Relaxed structures: TiAl

One point defect at a time was put into TiAl: Al vacancy; N interstitial. The perfect cell has 36 atoms. Its lattice was held, and the atoms relaxed.

A neutral Al vacancy in TiAl (P-6m2), 36-atom cell, relaxed in r2SCAN (VASP):
{"group": "P-6m2", "cell": {"a": 8.614, "c": 9.26}, "sites": [["Al", "1b", 0, 0, 0.5], ["Al", "1c", "1/3", "2/3", 0], ["Al", "1d", "1/3", "2/3", 0.5], ["Al", "1e", "2/3", "1/3", 0], ["Al", "1f", "2/3", "1/3", 0.5], ["Al", "6l", 0.0016, 0.3372, 0], ["Al", "6m", 0.3328, 0.0002, 0.5], ["Ti", "6n", 0.2213, 0.4425, 0.2504], ["Ti", "6n", 0.2265, 0.1133, 0.2501], ["Ti", "6n", 0.5545, 0.1091, 0.2511]]}

A neutral Al vacancy in TiAl (P-6m2), 36-atom cell, relaxed in PBE (Quantum ESPRESSO):
{"group": "P-6m2", "cell": {"a": 8.645, "c": 9.289}, "sites": [["Al", "1b", 0, 0, 0.5], ["Al", "1c", "1/3", "2/3", 0], ["Al", "1d", "1/3", "2/3", 0.5], ["Al", "1e", "2/3", "1/3", 0], ["Al", "1f", "2/3", "1/3", 0.5], ["Al", "6l", 0.0016, 0.3359, 0], ["Al", "6m", 0.3328, 0.0004, 0.5], ["Ti", "6n", 0.2215, 0.4429, 0.2505], ["Ti", "6n", 0.2252, 0.1126, 0.2501], ["Ti", "6n", 0.5548, 0.1097, 0.2508]]}

A neutral N interstitial in TiAl (P-6m2), 36-atom cell, relaxed in r2SCAN (VASP):
{"group": "P3m1", "cell": {"a": 8.614, "c": 9.26}, "sites": [["Al", "3d", 0.2227, 0.4455, 0.0006], ["Al", "3d", 0.2229, 0.1115, 0.0014], ["Al", "3d", 0.2242, 0.4483, 0.501], ["Al", "3d", 0.2253, 0.1127, 0.5007], ["Al", "3d", 0.5552, 0.1104, 0.9982], ["Al", "3d", 0.5557, 0.1114, 0.4992], ["N", "1a", 0, 0, 0.3713], ["Ti", "3d", 0.1066, 0.5533, 0.2506], ["Ti", "3d", 0.1109, 0.2218, 0.7513], ["Ti", "3d", 0.1127, 0.5563, 0.7502], ["Ti", "3d", 0.113, 0.226, 0.2506], ["Ti", "3d", 0.4446, 0.2223, 0.7491], ["Ti", "3d", 0.4534, 0.2267, 0.2483]]}

A neutral N interstitial in TiAl (P-6m2), 36-atom cell, relaxed in PBE (Quantum ESPRESSO):
{"group": "P3m1", "cell": {"a": 8.645, "c": 9.289}, "sites": [["Al", "3d", 0.2228, 0.4456, 0.0004], ["Al", "3d", 0.2229, 0.1115, 0.0017], ["Al", "3d", 0.2242, 0.4483, 0.5007], ["Al", "3d", 0.2263, 0.1131, 0.501], ["Al", "3d", 0.5551, 0.1102, 0.9982], ["Al", "3d", 0.5556, 0.1112, 0.4992], ["N", "1a", 0, 0, 0.3702], ["Ti", "3d", 0.108, 0.554, 0.2502], ["Ti", "3d", 0.111, 0.222, 0.7512], ["Ti", "3d", 0.1124, 0.5562, 0.75], ["Ti", "3d", 0.1132, 0.2264, 0.251], ["Ti", "3d", 0.4442, 0.2221, 0.7494], ["Ti", "3d", 0.4536, 0.2268, 0.2485]]}
